Relaxed structures: Co5Ag3

The amount of Au in Co5Ag3 was varied, by putting it in place of one Ag atom (site 2 of 3) in cells of 32 and 16 atoms. In each cell the atoms and the lattice relaxed.

Co5Ag3 (P3m1), spin-polarized, relaxed in HSE12 (doubtful: the run may have ended in a false, metastable or unconverged electronic or spin state):
{"group": "P3m1", "cell": {"a": 2.789, "c": 17.59}, "sites": [["Ag", "1a", 0, 0, 0.0145], ["Ag", "1a", 0, 0, 0.7517], ["Ag", "1b", "1/3", "2/3", 0.6091], ["Co", "1a", 0, 0, 0.2518], ["Co", "1a", 0, 0, 0.4752], ["Co", "1b", "1/3", "2/3", 0.1474], ["Co", "1c", "2/3", "1/3", 0.3682], ["Co", "1c", "2/3", "1/3", 0.882]]}

Au substituting for Ag (site 2 of 3) in Co5Ag3 (P3m1), 8.33% Au, spin-polarized, relaxed in r2SCAN:
{"group": "P3m1", "cell": {"a": 5.317, "c": 17.561}, "sites": [["Ag", "1b", "1/3", "2/3", 0.015], ["Ag", "1b", "1/3", "2/3", 0.7546], ["Ag", "3d", 0.0004, 0.5002, 0.6068], ["Ag", "3d", 0.333, 0.1665, 0.752], ["Ag", "3d", 0.3334, 0.1667, 0.0159], ["Au", "1a", 0, 0, 0.6019], ["Co", "1a", 0, 0, 0.1485], ["Co", "1b", "1/3", "2/3", 0.2549], ["Co", "1b", "1/3", "2/3", 0.4716], ["Co", "1c", "2/3", "1/3", 0.3675], ["Co", "1c", "2/3", "1/3", 0.8835], ["Co", "3d", 0.0023, 0.5012, 0.1477], ["Co", "3d", 0.1654, 0.3307, 0.3672], ["Co", "3d", 0.1654, 0.3308, 0.8842], ["Co", "3d", 0.3339, 0.167, 0.2542], ["Co", "3d", 0.3344, 0.1672, 0.4728]]}

Au substituting for Ag (site 2 of 3) in Co5Ag3 (P3m1), 8.33% Au, spin-polarized, relaxed in PBEsol:
{"group": "P3m1", "cell": {"a": 5.265, "c": 17.252}, "sites": [["Ag", "1b", "1/3", "2/3", 0.014], ["Ag", "1b", "1/3", "2/3", 0.7551], ["Ag", "3d", 0.0002, 0.5001, 0.6078], ["Ag", "3d", 0.3331, 0.1665, 0.753], ["Ag", "3d", 0.3334, 0.1667, 0.0144], ["Au", "1a", 0, 0, 0.6036], ["Co", "1a", 0, 0, 0.1461], ["Co", "1b", "1/3", "2/3", 0.2538], ["Co", "1b", "1/3", "2/3", 0.4741], ["Co", "1c", "2/3", "1/3", 0.3674], ["Co", "1c", "2/3", "1/3", 0.8835], ["Co", "3d", 0.0003, 0.5002, 0.1461], ["Co", "3d", 0.1655, 0.3309, 0.8841], ["Co", "3d", 0.1666, 0.3332, 0.3674], ["Co", "3d", 0.3334, 0.1667, 0.2537], ["Co", "3d", 0.3336, 0.1668, 0.4744]]}

Au substituting for Ag (site 2 of 3) in Co5Ag3 (P3m1), 16.7% Au, spin-polarized, relaxed in r2SCAN:
16
Lattice="2.6635 0 0 -1.3317 2.3067 0 0 0 35.0586" pbc="T T T"
Ag 0 0 0.26
Co 0 1.538 2.575
Co 0 0 4.438
Co 1.332 0.769 6.425
Co 0 0 8.266
Au 0 1.538 10.601
Ag 0 0 13.222
Co 1.332 0.769 15.51
Ag 0 0 17.818
Co 0 1.538 20.134
Co 0 0 21.999
Co 1.332 0.769 23.985
Co 0 0 25.83
Ag 0 1.538 28.155
Ag 0 0 30.711
Co 1.332 0.769 33.011

Au substituting for Ag (site 2 of 3) in Co5Ag3 (P3m1), 16.7% Au, spin-polarized, relaxed in PBEsol:
16
Lattice="2.6409 0 0 -1.3204 2.2871 0 0 0 34.4089" pbc="T T T"
Ag 0 0 0.23
Co 0 1.525 2.496
Co 0 0 4.345
Co 1.32 0.762 6.301
Co 0 0 8.138
Au 0 1.525 10.423
Ag 0 0 12.99
Co 1.32 0.762 15.228
Ag 0 0 17.471
Co 0 1.525 19.736
Co 0 0 21.586
Co 1.32 0.762 23.542
Co 0 0 25.379
Ag 0 1.525 27.652
Ag 0 0 30.155
Co 1.32 0.762 32.396

Au substituting for Ag (site 2 of 3) in Co5Ag3 (P3m1), 16.7% Au, spin-polarized, relaxed in HSE06 (doubtful: the cells may be in different spin or electronic states, so their differences needn't come from the stated change):
16
Lattice="2.769 0 0 -1.3845 2.3981 0 0 0 35.168" pbc="T T T"
Ag 0 0 0.271
Co 0 1.599 2.599
Co 0 0 4.433
Co 1.385 0.799 6.488
Co 0 0 8.334
Au 0 1.599 10.677
Ag 0 0 13.215
Co 1.385 0.799 15.497
Ag 0 0 17.805
Co 0 1.599 20.14
Co 0 0 22.009
Co 1.385 0.799 23.984
Co 0 0 26.037
Ag 0 1.599 28.328
Ag 0 0 30.833
Co 1.385 0.799 33.109

Au substituting for Ag (site 2 of 3) in Co5Ag3 (P3m1), 16.7% Au, spin-polarized, relaxed in HSE12 (doubtful: the run may have ended in a false, metastable or unconverged electronic or spin state):
16
Lattice="2.7928 0 0 -1.3964 2.4186 0 0 0 35.1283" pbc="T T T"
Ag 0 0 0.268
Co 0 1.612 2.593
Co 0 0 4.423
Co 1.396 0.806 6.463
Co 0 0 8.33
Au 0 1.612 10.669
Ag 0 0 13.208
Co 1.396 0.806 15.527
Ag 0 0 17.823
Co 0 1.612 20.151
Co 0 0 21.98
Co 1.396 0.806 24.02
Co 0 0 25.894
Ag 0 1.612 28.247
Ag 0 0 30.765
Co 1.396 0.806 33.1
